Relaxed structures: KSr2BiO5

In KSr2BiO5, a fraction x of the Sr atoms was replaced by Ca. Every composition used one cell of 9 atoms with 2 of these sites, and the atoms and the lattice relaxed.

KSr2BiO5 (Immm), unstable to distortion according to a learned potential, relaxed in PBEsol:
{"group": "Immm", "cell": {"a": 4.209, "b": 6.211, "c": 11.59}, "sites": [["Bi", "2c", 0, 0, 0.5], ["K", "2a", 0, 0, 0], ["O", "2d", 0, 0.5, 0], ["O", "8l", 0, 0.2245, 0.3641], ["Sr", "4j", 0, 0.5, 0.2212]]}

KSr2BiO5 (Immm), unstable to distortion according to a learned potential, relaxed in r2SCAN:
{"group": "Immm", "cell": {"a": 4.208, "b": 6.241, "c": 11.648}, "sites": [["Bi", "2c", 0, 0, 0.5], ["K", "2a", 0, 0, 0], ["O", "2d", 0, 0.5, 0], ["O", "8l", 0, 0.2236, 0.3654], ["Sr", "4j", 0, 0.5, 0.2214]]}

KSr2BiO5 (Immm), unstable to distortion according to a learned potential, relaxed in r2SCAN+D4:
{"group": "Immm", "cell": {"a": 4.197, "b": 6.221, "c": 11.631}, "sites": [["Bi", "2c", 0, 0, 0.5], ["K", "2a", 0, 0, 0], ["O", "2d", 0, 0.5, 0], ["O", "8l", 0, 0.2241, 0.3654], ["Sr", "4j", 0, 0.5, 0.2214]]}

KSrCaBiO5 (Imm2), unstable to distortion according to a learned potential, relaxed in PBEsol:
{"group": "Imm2", "cell": {"a": 4.188, "b": 6.106, "c": 11.334}, "sites": [["Bi", "2a", 0, 0, 0.4994], ["Ca", "2b", 0, 0.5, 0.2213], ["K", "2a", 0, 0, 0.9983], ["O", "2b", 0, 0.5, 0.0068], ["O", "4d", 0, 0.2228, 0.6379], ["O", "4d", 0, 0.2305, 0.36], ["Sr", "2b", 0, 0.5, 0.7784]]}

KSrCaBiO5 (Imm2), unstable to distortion according to a learned potential, relaxed in r2SCAN:
{"group": "Imm2", "cell": {"a": 4.185, "b": 6.133, "c": 11.383}, "sites": [["Bi", "2a", 0, 0, 0.4995], ["Ca", "2b", 0, 0.5, 0.2212], ["K", "2a", 0, 0, 0.9981], ["O", "2b", 0, 0.5, 0.0064], ["O", "4d", 0, 0.2217, 0.6369], ["O", "4d", 0, 0.2299, 0.3614], ["Sr", "2b", 0, 0.5, 0.7781]]}

KSrCaBiO5 (Imm2), unstable to distortion according to a learned potential, relaxed in r2SCAN+D4:
{"group": "Imm2", "cell": {"a": 4.175, "b": 6.114, "c": 11.366}, "sites": [["Bi", "2a", 0, 0, 0.4995], ["Ca", "2b", 0, 0.5, 0.2212], ["K", "2a", 0, 0, 0.9982], ["O", "2b", 0, 0.5, 0.0064], ["O", "4d", 0, 0.2221, 0.6369], ["O", "4d", 0, 0.2304, 0.3613], ["Sr", "2b", 0, 0.5, 0.7782]]}

KCa2BiO5 (Immm), unstable to distortion according to a learned potential, relaxed in PBEsol:
{"group": "Immm", "cell": {"a": 4.165, "b": 5.993, "c": 11.071}, "sites": [["Bi", "2c", 0, 0, 0.5], ["Ca", "4j", 0, 0.5, 0.2219], ["K", "2a", 0, 0, 0], ["O", "2d", 0, 0.5, 0], ["O", "8l", 0, 0.2283, 0.3578]]}

KCa2BiO5 (Immm), unstable to distortion according to a learned potential, relaxed in r2SCAN:
{"group": "Immm", "cell": {"a": 4.159, "b": 6.014, "c": 11.113}, "sites": [["Bi", "2c", 0, 0, 0.5], ["Ca", "4j", 0, 0.5, 0.2219], ["K", "2a", 0, 0, 0], ["O", "2d", 0, 0.5, 0], ["O", "8l", 0, 0.2276, 0.3589]]}

KCa2BiO5 (Immm), unstable to distortion according to a learned potential, relaxed in r2SCAN+D4:
{"group": "Immm", "cell": {"a": 4.149, "b": 5.996, "c": 11.095}, "sites": [["Bi", "2c", 0, 0, 0.5], ["Ca", "4j", 0, 0.5, 0.2219], ["K", "2a", 0, 0, 0], ["O", "2d", 0, 0.5, 0], ["O", "8l", 0, 0.228, 0.3588]]}
